Relaxed structures: Sr2SiO4

In Sr2SiO4, one Si atom in 4 was replaced by Ga or In. All runs used one cell of 28 atoms, in which the atoms and the lattice relaxed.

Sr2SiO4 (P21/c), relaxed in r2SCAN (VASP):
{"group": "P2_1/c", "cell": {"a": 5.681, "b": 7.101, "c": 11.021, "beta": 117.84}, "sites": [["O", "4e", 0.1551, 0.6772, 0.6412], ["O", "4e", 0.2426, 0.6816, 0.4291], ["O", "4e", 0.2909, 0.004, 0.57], ["O", "4e", 0.3461, 0.2306, 0.8224], ["Si", "4e", 0.3394, 0.7213, 0.0812], ["Sr", "4e", 0.0292, 0.0005, 0.3024], ["Sr", "4e", 0.3134, 0.1578, 0.0767]]}

Sr2SiO4 (P21/c), relaxed in PBEsol (VASP):
{"group": "P2_1/c", "cell": {"a": 5.665, "b": 7.07, "c": 10.949, "beta": 117.65}, "sites": [["O", "4e", 0.152, 0.6753, 0.6403], ["O", "4e", 0.2467, 0.6805, 0.428], ["O", "4e", 0.2876, 0.0062, 0.5689], ["O", "4e", 0.3432, 0.2331, 0.82], ["Si", "4e", 0.34, 0.7208, 0.0812], ["Sr", "4e", 0.0277, 0.5, 0.8026], ["Sr", "4e", 0.3113, 0.1571, 0.0757]]}

Ga substituting for Si in Sr2SiO4 (P21/c), 1 in 4, spin-polarized, relaxed in r2SCAN (VASP):
28
Lattice="5.7411 -0.0649 0.0122 -0.0802 7.1634 -0.0521 0.5604 -0.0783 9.8546" pbc="T T T"
O 1.275 3.575 0.67
O 3.908 5.819 0.67
Sr 1.357 6.005 0.669
Si 1.548 1.981 0.786
O 0.194 1.237 1.349
O 2.825 1.652 1.759
Sr 4.566 3.548 1.94
Sr 4.372 -0.01 2.888
O 0.347 5.446 3.056
O 2.918 4.727 3.527
O 5.02 2.294 4.101
Sr 1.757 2.4 4.131
Si 1.605 5.523 4.09
O 2.078 -0.042 4.331
O 4.022 6.9 5.398
O 1.217 4.874 5.545
Sr 4.433 4.531 5.635
Ga 4.599 1.524 5.731
O 3.088 2.42 6.236
O 5.953 1.553 6.929
Sr 1.883 7.077 6.933
Sr 1.657 3.474 7.898
O 3.43 5.384 8.093
O 6.086 5.724 8.465
Si 4.713 5.028 9.048
Sr 4.919 1.002 9.155
O 2.387 1.204 9.172
O 4.94 3.433 9.201

Ga substituting for Si in Sr2SiO4 (P21/c), 1 in 4, spin-polarized, relaxed in PBEsol (VASP):
28
Lattice="5.7215 -0.0644 0.0223 -0.0797 7.1283 -0.0563 0.576 -0.0838 9.8039" pbc="T T T"
O 1.263 3.576 0.656
O 3.876 5.796 0.685
Sr 1.352 5.985 0.656
Si 1.545 1.977 0.782
O 0.179 1.223 1.331
O 2.819 1.653 1.775
Sr 4.56 3.526 1.938
Sr 4.359 -0.006 2.886
O 0.347 5.426 3.019
O 2.926 4.686 3.514
O 5.029 2.285 4.08
Sr 1.763 2.391 4.125
Si 1.605 5.487 4.068
O 2.071 -0.033 4.308
O 4.004 6.861 5.364
O 1.207 4.839 5.529
Sr 4.422 4.515 5.609
Ga 4.598 1.505 5.707
O 3.09 2.42 6.204
O 5.954 1.534 6.909
Sr 1.896 7.035 6.892
Sr 1.662 3.45 7.858
O 3.429 5.341 8.038
O 6.094 5.698 8.437
Si 4.712 4.992 9.01
Sr 4.922 0.983 9.115
O 2.416 1.185 9.115
O 4.948 3.391 9.17

In substituting for Si in Sr2SiO4 (P21/c), 1 in 4, spin-polarized, relaxed in r2SCAN (VASP):
28
Lattice="5.7762 -0.0677 0.0432 -0.0835 7.2488 -0.1145 0.6163 -0.1643 9.9961" pbc="T T T"
O 3.927 5.878 0.646
O 1.269 3.549 0.689
Sr 1.388 6.018 0.662
Si 1.604 1.961 0.788
O 0.284 1.163 1.363
O 2.906 1.68 1.757
Sr 4.62 3.608 1.947
Sr 4.409 -0.013 2.922
O 0.326 5.533 3.026
O 2.887 4.8 3.489
O 5.14 2.362 4.082
Sr 1.822 2.453 4.074
Si 1.584 5.607 4.069
O 2.041 -0.026 4.339
O 3.872 6.875 5.335
O 1.176 4.991 5.527
Sr 4.442 4.596 5.596
In 4.696 1.499 5.9
O 3.036 2.612 6.211
Sr 1.917 6.984 7.044
O 6.101 1.385 7.302
Sr 1.728 3.392 8.058
O 3.557 5.349 8.184
O 6.224 5.626 8.639
Si 4.81 4.972 9.174
O 2.528 1.117 9.313
Sr 5.034 0.889 9.435
O 4.997 3.375 9.375

In substituting for Si in Sr2SiO4 (P21/c), 1 in 4, spin-polarized, relaxed in PBEsol (VASP):
28
Lattice="5.7536 -0.0655 0.0513 -0.081 7.2137 -0.1187 0.6281 -0.1696 9.9444" pbc="T T T"
Sr 1.382 5.997 0.648
O 1.257 3.551 0.676
O 3.897 5.859 0.659
Si 1.601 1.956 0.782
O 0.272 1.151 1.35
O 2.904 1.68 1.764
Sr 4.612 3.589 1.943
Sr 4.395 -0.008 2.92
O 0.328 5.509 2.988
O 2.899 4.757 3.476
Si 1.587 5.574 4.045
Sr 1.825 2.442 4.062
O 5.14 2.352 4.061
O 2.037 -0.015 4.31
O 3.857 6.836 5.306
O 1.167 4.959 5.509
Sr 4.431 4.576 5.57
In 4.69 1.485 5.879
O 3.035 2.614 6.177
Sr 1.922 6.938 7.001
O 6.099 1.374 7.28
Sr 1.729 3.368 8.019
O 3.547 5.309 8.13
O 6.226 5.599 8.603
Si 4.802 4.938 9.133
O 2.546 1.1 9.251
O 4.997 3.335 9.342
Sr 5.027 0.874 9.394
